Computed properties of PbSnAs2 (I-42d)

This crystal was derived from CdSiAs2 (I-42d) by replacing Si by Sn, then replacing Cd by Pb.

Method
PBEsol: plane-wave DFT (VASP), gave the structure
LAK: meta-GGA DFT (VASP), at the PBEsol geometry

Computing times, on virtual CPUs of a shared server
Method | k-points | One run
PBEsol (VASP) | 8×8×8 | 3.4 min on 2 CPUs
LAK (VASP) | 8×8×8 | 5.3 min on 6 CPUs
One run is the wall time to compute the 8-atom cell from scratch, at fixed geometry with those k-points, plus any analysis of its bands, orbitals and charges, which differs between methods.

The cell's proportions changed by 65% as it relaxed. A machine-learned potential finds that this structure, once disturbed, distorts and gains at least 84 meV per atom. The density of states is a broadened average over interpolated bands, and can be 20% or more from the value at the Fermi level itself. The orbitals' densities at the program's own Fermi level add up to more than the PBEsol density of states. Two such values in three are over 10% too low, and some by half. Spin-orbit coupling is left out of the properties listed below, though the crystal holds Pb.

Structure
Tetragonal, I-42d (No. 122), with a = 7.241 Å, c = 8.624 Å
Sn 4b (0, 0, 1/2)
As 8d (0.285, 1/4, 0.125)
Pb 4a (0, 0, 0)

Stability
In PBEsol it is unstable against its elements.

Properties
Band gap (eV): PBEsol gives 0.00, LAK gives 0.17
Formation energy (eV/atom): PBEsol gives 0.119
Volume per atom (Å³): PBEsol gives 28.26
Density of states at E_F (states/eV per atom): PBEsol gives 0.16

It has no band gap in PBEsol. Local-orbital revPBE in the program SIESTA has no result, as it relaxes the crystal to another structure. The machine-learned potential PET-OMat-S has no result, as it relaxes the crystal to another structure.